Relaxed structures: InAl3P4

In InAl3P4 at 0.5 GPa, every P atom was replaced by As or Sb. Each began in the structure of InAl3P4, and the atoms and the lattice relaxed at 0.5 GPa within its symmetry.

InAl3As4 (Pm), at 0.5 GPa, relaxed in PBEsol (VASP):
{"group": "Pm", "cell": {"a": 6.687, "b": 4.066, "c": 7.043, "beta": 90.06}, "sites": [["Al", "1a", 0.4997, 0, 0.1708], ["Al", "1b", 0.0007, 0.5, 0.3322], ["Al", "1b", 0.4988, 0.5, 0.6622], ["As", "1a", 0.3942, 0, 0.8345], ["As", "1a", 0.8688, 0, 0.1825], ["As", "1b", 0.3705, 0.5, 0.3315], ["As", "1b", 0.8647, 0.5, 0.651], ["In", "1a", 0.0025, 0, 0.8354]]}

InAl3Sb4 (Pm), at 0.5 GPa, relaxed in PBEsol (VASP):
{"group": "Pm", "cell": {"a": 7.236, "b": 4.395, "c": 7.607, "beta": 90.02}, "sites": [["Al", "1a", 0.4998, 0, 0.17], ["Al", "1b", 0.0009, 0.5, 0.3324], ["Al", "1b", 0.4991, 0.5, 0.6627], ["In", "1a", 0.0026, 0, 0.8353], ["Sb", "1a", 0.3902, 0, 0.8341], ["Sb", "1a", 0.8696, 0, 0.1795], ["Sb", "1b", 0.3711, 0.5, 0.3316], ["Sb", "1b", 0.8668, 0.5, 0.6545]]}
